Relaxed structures: Ag4Al5

In Ag4Al5, every Ag atom was replaced by Ni, Cu, Ir or Au. Each began in the structure of Ag4Al5, and the atoms and the lattice relaxed within its symmetry.

Ag4Al5 (P-1), relaxed in PBEsol (our DFT code):
{"group": "P-1", "cell": {"a": 4.962, "b": 4.968, "c": 7.274, "alpha": 90.46, "beta": 108.95, "gamma": 118.8}, "sites": [["Ag", "2i", 0.124, 0.9006, 0.6759], ["Ag", "2i", 0.4538, 0.5664, 0.6743], ["Al", "1a", 0, 0, 0], ["Al", "2i", 0.2156, 0.7692, 0.34], ["Al", "2i", 0.3291, 0.6652, 0.001]]}

Ag4Al5 (P-1), relaxed in BEEF-vdW (VASP):
{"group": "P-1", "cell": {"a": 5.04, "b": 5.065, "c": 7.462, "alpha": 90.76, "beta": 108.89, "gamma": 118.8}, "sites": [["Ag", "2i", 0.1229, 0.8993, 0.6759], ["Ag", "2i", 0.451, 0.5649, 0.674], ["Al", "1a", 0, 0, 0], ["Al", "2i", 0.22, 0.7749, 0.3359], ["Al", "2i", 0.3255, 0.6627, 0.0005]]}

Ag4Al5 (P-1), relaxed in HSE06 (our DFT code):
{"group": "P-1", "cell": {"a": 4.995, "b": 5.037, "c": 7.336, "alpha": 90.87, "beta": 108.67, "gamma": 118.57}, "sites": [["Ag", "2i", 0.1221, 0.9, 0.6758], ["Ag", "2i", 0.4497, 0.5646, 0.674], ["Al", "1a", 0, 0, 0], ["Al", "2i", 0.2188, 0.7724, 0.3379], ["Al", "2i", 0.3277, 0.6647, 0.0012]]}

Ni4Al5 (P-1), relaxed in PBEsol (our DFT code):
{"group": "P-1", "cell": {"a": 4.122, "b": 4.624, "c": 6.359, "alpha": 85.85, "beta": 74.17, "gamma": 72.27}, "sites": [["Al", "1a", 0, 0, 0], ["Al", "2i", 0.1646, 0.204, 0.554], ["Al", "2i", 0.2665, 0.402, 0.1281], ["Ni", "2i", 0.2801, 0.6735, 0.6658], ["Ni", "2i", 0.4119, 0.8718, 0.2228]]}

Ni4Al5 (P-1), relaxed in BEEF-vdW (VASP):
{"group": "P-1", "cell": {"a": 4.176, "b": 4.685, "c": 6.411, "alpha": 85.69, "beta": 74.21, "gamma": 72.4}, "sites": [["Al", "1a", 0, 0, 0], ["Al", "2i", 0.1632, 0.2046, 0.5538], ["Al", "2i", 0.2619, 0.4059, 0.1267], ["Ni", "2i", 0.2819, 0.6739, 0.6675], ["Ni", "2i", 0.4137, 0.8743, 0.2214]]}

Ni4Al5 (P-1), relaxed in HSE06 (our DFT code):
{"group": "P-1", "cell": {"a": 4.127, "b": 4.602, "c": 6.366, "alpha": 86.51, "beta": 74.49, "gamma": 73.3}, "sites": [["Al", "1a", 0, 0, 0], ["Al", "2i", 0.1668, 0.2029, 0.5546], ["Al", "2i", 0.2683, 0.403, 0.1316], ["Ni", "2i", 0.2775, 0.6765, 0.6677], ["Ni", "2i", 0.4142, 0.8755, 0.2192]]}

Cu4Al5 (P-1), relaxed in PBEsol (our DFT code):
{"group": "P-1", "cell": {"a": 4.674, "b": 4.681, "c": 6.841, "alpha": 89.96, "beta": 71.17, "gamma": 61.09}, "sites": [["Al", "1a", 0, 0, 0], ["Al", "2i", 0.2065, 0.2443, 0.6493], ["Al", "2i", 0.3407, 0.3276, 0.9983], ["Cu", "2i", 0.1169, 0.0993, 0.3293], ["Cu", "2i", 0.4565, 0.4382, 0.3298]]}

Cu4Al5 (P-1), relaxed in BEEF-vdW (VASP):
{"group": "P-1", "cell": {"a": 4.731, "b": 4.747, "c": 6.967, "alpha": 90.1, "beta": 108.78, "gamma": 118.88}, "sites": [["Al", "1a", 0, 0, 0], ["Al", "2i", 0.2104, 0.7603, 0.3481], ["Al", "2i", 0.3392, 0.6713, 0.0015], ["Cu", "2i", 0.118, 0.8991, 0.6709], ["Cu", "2i", 0.4545, 0.5628, 0.6704]]}

Cu4Al5 (P-1), relaxed in HSE06 (our DFT code):
{"group": "P-1", "cell": {"a": 4.703, "b": 4.738, "c": 6.902, "alpha": 90.38, "beta": 108.53, "gamma": 118.5}, "sites": [["Al", "1a", 0, 0, 0], ["Al", "2i", 0.2105, 0.7589, 0.3492], ["Al", "2i", 0.3406, 0.6727, 0.0019], ["Cu", "2i", 0.1144, 0.8974, 0.6705], ["Cu", "2i", 0.4517, 0.5606, 0.6701]]}

Ir4Al5 (started in P-1), relaxed in PBEsol (our DFT code) (doubtful: it relaxed to a cell whose proportions differ from the given one's by over 8%):
{"group": "C2/m", "cell": {"a": 10.48, "b": 3.999, "c": 6.254, "beta": 104.97}, "sites": [["Al", "2a", 0, 0, 0], ["Al", "4i", 0.1591, 0.5, 0.976], ["Al", "4i", 0.2227, 0, 0.3554], ["Ir", "4i", 0.0729, 0.5, 0.3143], ["Ir", "4i", 0.1354, 0, 0.7097]]}

Ir4Al5 (P-1), relaxed in BEEF-vdW (VASP):
{"group": "P-1", "cell": {"a": 4.033, "b": 5.7, "c": 6.392, "alpha": 74.46, "beta": 89.99, "gamma": 69.29}, "sites": [["Al", "1a", 0, 0, 0], ["Al", "2i", 0.2262, 0.5475, 0.3581], ["Al", "2i", 0.3384, 0.3231, 0.0297], ["Ir", "2i", 0.1339, 0.7327, 0.7075], ["Ir", "2i", 0.4235, 0.153, 0.7039]]}

Ir4Al5 (P-1), relaxed in HSE06 (our DFT code):
{"group": "P-1", "cell": {"a": 4.003, "b": 5.705, "c": 6.418, "alpha": 71.07, "beta": 89.98, "gamma": 69.48}, "sites": [["Al", "1a", 0, 0, 0], ["Al", "2i", 0.2328, 0.5345, 0.3648], ["Al", "2i", 0.336, 0.3279, 0.0442], ["Ir", "2i", 0.1306, 0.7393, 0.6954], ["Ir", "2i", 0.4193, 0.1605, 0.7329]]}

Au4Al5 (P-1), relaxed in PBEsol (our DFT code):
{"group": "P-1", "cell": {"a": 4.97, "b": 5.129, "c": 7.074, "alpha": 69.41, "beta": 88.91, "gamma": 61.4}, "sites": [["Al", "1a", 0, 0, 0], ["Al", "2i", 0.2453, 0.1937, 0.6536], ["Al", "2i", 0.3373, 0.3255, 0.996], ["Au", "2i", 0.0851, 0.1384, 0.3106], ["Au", "2i", 0.4132, 0.4727, 0.3161]]}

Au4Al5 (P-1), relaxed in BEEF-vdW (VASP):
{"group": "P-1", "cell": {"a": 5.044, "b": 5.265, "c": 7.191, "alpha": 110.02, "beta": 91.65, "gamma": 118.07}, "sites": [["Al", "1a", 0, 0, 0], ["Al", "2i", 0.3387, 0.6797, 0.9947], ["Al", "2i", 0.4327, 0.1947, 0.3456], ["Au", "2i", 0.1212, 0.5295, 0.3157], ["Au", "2i", 0.2216, 0.1364, 0.6925]]}

Au4Al5 (P-1), relaxed in HSE06 (our DFT code):
{"group": "P-1", "cell": {"a": 4.979, "b": 5.188, "c": 7.109, "alpha": 68.88, "beta": 88.56, "gamma": 61.54}, "sites": [["Al", "1a", 0, 0, 0], ["Al", "2i", 0.2429, 0.1916, 0.654], ["Al", "2i", 0.3374, 0.3259, 0.9945], ["Au", "2i", 0.0881, 0.1351, 0.3097], ["Au", "2i", 0.4124, 0.4707, 0.3166]]}

Ir4Al5 (P-1), held on the lattice of Ag4Al5, relaxed in r2SCAN (our DFT code):
{"group": "P-1", "cell": {"a": 4.965, "b": 4.988, "c": 7.324, "alpha": 90.62, "beta": 108.81, "gamma": 118.76}, "sites": [["Al", "1a", 0, 0, 0], ["Al", "2i", 0.1717, 0.7096, 0.3923], ["Al", "2i", 0.3724, 0.6898, 0.9862], ["Ir", "2i", 0.1157, 0.9161, 0.7048], ["Ir", "2i", 0.4984, 0.5356, 0.7053]]}

Ir4Al5 (P-1), held on the lattice of Ag4Al5, relaxed in PBEsol (our DFT code):
{"group": "P-1", "cell": {"a": 4.962, "b": 4.968, "c": 7.274, "alpha": 90.47, "beta": 108.95, "gamma": 118.8}, "sites": [["Al", "1a", 0, 0, 0], ["Al", "2i", 0.1764, 0.7154, 0.3894], ["Al", "2i", 0.3693, 0.6888, 0.9872], ["Ir", "2i", 0.1071, 0.9124, 0.6998], ["Ir", "2i", 0.4898, 0.5316, 0.7005]]}

Ir4Al5 (P-1), held on the lattice of Ag4Al5, relaxed in BEEF-vdW (VASP):
{"group": "P-1", "cell": {"a": 5.042, "b": 5.066, "c": 7.458, "alpha": 90.76, "beta": 108.9, "gamma": 118.82}, "sites": [["Al", "1a", 0, 0, 0], ["Al", "2i", 0.1707, 0.71, 0.3918], ["Al", "2i", 0.3711, 0.6892, 0.9864], ["Ir", "2i", 0.1195, 0.9153, 0.7066], ["Ir", "2i", 0.4983, 0.4632, 0.2918]]}

Ir4Al5 (P-1), held on the lattice of Ag4Al5, relaxed in HSE06 (our DFT code):
{"group": "P-1", "cell": {"a": 4.994, "b": 5.036, "c": 7.335, "alpha": 90.88, "beta": 108.68, "gamma": 118.57}, "sites": [["Al", "1a", 0, 0, 0], ["Al", "2i", 0.1685, 0.7067, 0.3922], ["Al", "2i", 0.3802, 0.6923, 0.9848], ["Ir", "2i", 0.1082, 0.9026, 0.7095], ["Ir", "2i", 0.4871, 0.5149, 0.7032]]}
